Relaxed structures: Mg2HfSiO6

One point defect at a time was put into Mg2HfSiO6: O vacancy (1-fold site); Mg-on-Si antisite. The perfect cell has 40 atoms. Its lattice was held, and the atoms relaxed.

A neutral Mg-on-Si antisite in Mg2HfSiO6 (R3), 40-atom cell, spin-polarized, relaxed in PBEsol:
{"group": "R3", "cell": {"a": 10.117, "c": 13.487}, "sites": [["Hf", "3a", 0, 0, 0.1432], ["Hf", "9b", 0.1685, 0.3374, 0.4747], ["Mg", "3a", 0, 0, 0.3575], ["Mg", "3a", 0, 0, 0.6424], ["Mg", "3a", 0, 0, 0.8525], ["Mg", "9b", 0.1663, 0.3372, 0.9726], ["Mg", "9b", 0.1674, 0.3356, 0.6891], ["O", "9b", 0.0045, 0.8515, 0.7475], ["O", "9b", 0.0104, 0.3654, 0.7612], ["O", "9b", 0.0221, 0.672, 0.2442], ["O", "9b", 0.0228, 0.8264, 0.0913], ["O", "9b", 0.0301, 0.172, 0.249], ["O", "9b", 0.1537, 0.4746, 0.2461], ["O", "9b", 0.173, 0.4798, 0.5859], ["O", "9b", 0.1769, 0.6984, 0.0928], ["Si", "9b", 0.0009, 0.5015, 0.847]]}
